Relaxed structures: HfTiFe2Ir2Ga2

In HfTiFe2Ir2Ga2, one Ga atom in 8 (site 1 of 2) was replaced by Si, In or Sn. All runs used one cell of 32 atoms, in which the atoms and the lattice relaxed.

HfTiFe2Ir2Ga2 (P-4m2), relaxed in r2SCAN:
{"group": "P-4m2", "cell": {"a": 4.276, "c": 6.069}, "sites": [["Fe", "2g", 0, 0.5, 0.2596], ["Ga", "1b", 0.5, 0.5, 0], ["Ga", "1d", 0, 0, 0.5], ["Hf", "1a", 0, 0, 0], ["Ir", "2g", 0, 0.5, 0.7408], ["Ti", "1c", 0.5, 0.5, 0.5]]}

HfTiFe2Ir2Ga2 (P-4m2), relaxed in r2SCAN+rVV10:
{"group": "P-4m2", "cell": {"a": 4.263, "c": 6.051}, "sites": [["Fe", "2g", 0, 0.5, 0.2595], ["Ga", "1b", 0.5, 0.5, 0], ["Ga", "1d", 0, 0, 0.5], ["Hf", "1a", 0, 0, 0], ["Ir", "2g", 0, 0.5, 0.7408], ["Ti", "1c", 0.5, 0.5, 0.5]]}

HfTiFe2Ir2Ga2 (P-4m2), relaxed in HISS:
{"group": "P-4m2", "cell": {"a": 4.265, "c": 6.053}, "sites": [["Fe", "2g", 0, 0.5, 0.2595], ["Ga", "1b", 0.5, 0.5, 0], ["Ga", "1d", 0, 0, 0.5], ["Hf", "1a", 0, 0, 0], ["Ir", "2g", 0, 0.5, 0.7402], ["Ti", "1c", 0.5, 0.5, 0.5]]}

Si substituting for Ga (site 1 of 2) in HfTiFe2Ir2Ga2 (P-4m2), 1 in 8, spin-polarized, relaxed in r2SCAN (doubtful):
{"group": "I-4m2", "cell": {"a": 8.558, "c": 12.195}, "sites": [["Fe", "8i", 0, 0.2457, 0.8728], ["Fe", "8i", 0, 0.2507, 0.3686], ["Ga", "2b", 0, 0, 0.5], ["Ga", "4f", 0, 0.5, 0.0004], ["Ga", "8h", 0.2491, 0.2509, 0.25], ["Hf", "8g", 0.2486, 0.2486, 0.5], ["Ir", "8i", 0, 0.2453, 0.1266], ["Ir", "8i", 0, 0.2508, 0.631], ["Si", "2a", 0, 0, 0], ["Ti", "2c", 0, 0.5, 0.25], ["Ti", "2d", 0, 0.5, 0.75], ["Ti", "4e", 0, 0, 0.2498]]}

Si substituting for Ga (site 1 of 2) in HfTiFe2Ir2Ga2 (P-4m2), 1 in 8, spin-polarized, relaxed in PBEsol:
{"group": "I-4m2", "cell": {"a": 8.5, "c": 12.068}, "sites": [["Fe", "8i", 0, 0.2453, 0.8726], ["Fe", "8i", 0, 0.2512, 0.3691], ["Ga", "2b", 0, 0, 0.5], ["Ga", "4f", 0, 0.5, 0.0004], ["Ga", "8h", 0.2493, 0.2507, 0.25], ["Hf", "8g", 0.2489, 0.2489, 0.5], ["Ir", "8i", 0, 0.2457, 0.1272], ["Ir", "8i", 0, 0.2509, 0.6305], ["Si", "2a", 0, 0, 0], ["Ti", "2c", 0, 0.5, 0.25], ["Ti", "2d", 0, 0.5, 0.75], ["Ti", "4e", 0, 0, 0.2504]]}

In substituting for Ga (site 1 of 2) in HfTiFe2Ir2Ga2 (P-4m2), 1 in 8, relaxed in r2SCAN:
{"group": "I-4m2", "cell": {"a": 8.589, "c": 12.188}, "sites": [["Fe", "8i", 0, 0.249, 0.3705], ["Fe", "8i", 0, 0.2549, 0.868], ["Ga", "2b", 0, 0, 0.5], ["Ga", "4f", 0, 0.5, 0.5006], ["Ga", "8h", 0.2495, 0.2505, 0.75], ["Hf", "8g", 0.2487, 0.2487, 0.5], ["In", "2a", 0, 0, 0], ["Ir", "8i", 0, 0.2493, 0.6294], ["Ir", "8i", 0, 0.2554, 0.1319], ["Ti", "2c", 0, 0.5, 0.25], ["Ti", "2d", 0, 0.5, 0.75], ["Ti", "4e", 0, 0, 0.2513]]}

In substituting for Ga (site 1 of 2) in HfTiFe2Ir2Ga2 (P-4m2), 1 in 8, relaxed in PBEsol:
{"group": "I-4m2", "cell": {"a": 8.546, "c": 12.135}, "sites": [["Fe", "8i", 0, 0.2489, 0.3703], ["Fe", "8i", 0, 0.2551, 0.8678], ["Ga", "2b", 0, 0, 0.5], ["Ga", "4f", 0, 0.5, 0.5007], ["Ga", "8h", 0.2494, 0.2506, 0.75], ["Hf", "8g", 0.2488, 0.2488, 0.5], ["In", "2a", 0, 0, 0], ["Ir", "8i", 0, 0.2493, 0.6294], ["Ir", "8i", 0, 0.2556, 0.1319], ["Ti", "2c", 0, 0.5, 0.25], ["Ti", "2d", 0, 0.5, 0.75], ["Ti", "4e", 0, 0, 0.2513]]}

In substituting for Ga (site 1 of 2) in HfTiFe2Ir2Ga2 (P-4m2), 1 in 8, relaxed in HSE06:
{"group": "I-4m2", "cell": {"a": 8.591, "c": 12.19}, "sites": [["Fe", "8i", 0, 0.2494, 0.3704], ["Fe", "8i", 0, 0.2545, 0.8682], ["Ga", "2b", 0, 0, 0.5], ["Ga", "4f", 0, 0.5, 0.5002], ["Ga", "8h", 0.2498, 0.2502, 0.75], ["Hf", "8g", 0.2487, 0.2487, 0.5], ["In", "2a", 0, 0, 0], ["Ir", "8i", 0, 0.2496, 0.6297], ["Ir", "8i", 0, 0.2548, 0.1319], ["Ti", "2c", 0, 0.5, 0.25], ["Ti", "2d", 0, 0.5, 0.75], ["Ti", "4e", 0, 0, 0.2512]]}

In substituting for Ga (site 1 of 2) in HfTiFe2Ir2Ga2 (P-4m2), 1 in 8, relaxed in HISS:
{"group": "I-4m2", "cell": {"a": 8.566, "c": 12.155}, "sites": [["Fe", "8i", 0, 0.2495, 0.3704], ["Fe", "8i", 0, 0.2543, 0.8683], ["Ga", "2b", 0, 0, 0.5], ["Ga", "4f", 0, 0.5, 0.5001], ["Ga", "8h", 0.2499, 0.2501, 0.75], ["Hf", "8g", 0.2487, 0.2487, 0.5], ["In", "2a", 0, 0, 0], ["Ir", "8i", 0, 0.2497, 0.6298], ["Ir", "8i", 0, 0.2547, 0.1319], ["Ti", "2c", 0, 0.5, 0.25], ["Ti", "2d", 0, 0.5, 0.75], ["Ti", "4e", 0, 0, 0.2512]]}

Sn substituting for Ga (site 1 of 2) in HfTiFe2Ir2Ga2 (P-4m2), 1 in 8, spin-polarized, relaxed in r2SCAN (doubtful):
{"group": "I-4m2", "cell": {"a": 8.611, "c": 12.284}, "sites": [["Fe", "8i", 0, 0.2496, 0.3704], ["Fe", "8i", 0, 0.2533, 0.8677], ["Ga", "2b", 0, 0, 0.5], ["Ga", "4f", 0, 0.5, 0.5004], ["Ga", "8h", 0.2494, 0.2506, 0.75], ["Hf", "8g", 0.2481, 0.2481, 0.5], ["Ir", "8i", 0, 0.2495, 0.629], ["Ir", "8i", 0, 0.2543, 0.1321], ["Sn", "2a", 0, 0, 0], ["Ti", "2c", 0, 0.5, 0.25], ["Ti", "2d", 0, 0.5, 0.75], ["Ti", "4e", 0, 0, 0.2528]]}

Sn substituting for Ga (site 1 of 2) in HfTiFe2Ir2Ga2 (P-4m2), 1 in 8, spin-polarized, relaxed in PBEsol:
{"group": "I-4m2", "cell": {"a": 8.543, "c": 12.158}, "sites": [["Fe", "8i", 0, 0.2492, 0.3698], ["Fe", "8i", 0, 0.2536, 0.8686], ["Ga", "2b", 0, 0, 0.5], ["Ga", "4f", 0, 0.5, 0.5007], ["Ga", "8h", 0.2496, 0.2504, 0.75], ["Hf", "8g", 0.2476, 0.2476, 0.5], ["Ir", "8i", 0, 0.2497, 0.6298], ["Ir", "8i", 0, 0.2547, 0.1313], ["Sn", "2a", 0, 0, 0], ["Ti", "2c", 0, 0.5, 0.25], ["Ti", "2d", 0, 0.5, 0.75], ["Ti", "4e", 0, 0, 0.2522]]}

Sn substituting for Ga (site 1 of 2) in HfTiFe2Ir2Ga2 (P-4m2), 1 in 8, spin-polarized, relaxed in r2SCAN+rVV10 (doubtful):
{"group": "I-4m2", "cell": {"a": 8.568, "c": 12.271}, "sites": [["Fe", "8i", 0, 0.2499, 0.3708], ["Fe", "8i", 0, 0.2528, 0.8672], ["Ga", "2b", 0, 0, 0.5], ["Ga", "4f", 0, 0.5, 0.5002], ["Ga", "8h", 0.2492, 0.2508, 0.75], ["Hf", "8g", 0.2485, 0.2485, 0.5], ["Ir", "8i", 0, 0.2499, 0.6286], ["Ir", "8i", 0, 0.2539, 0.1326], ["Sn", "2a", 0, 0, 0], ["Ti", "2c", 0, 0.5, 0.25], ["Ti", "2d", 0, 0.5, 0.75], ["Ti", "4e", 0, 0, 0.2533]]}
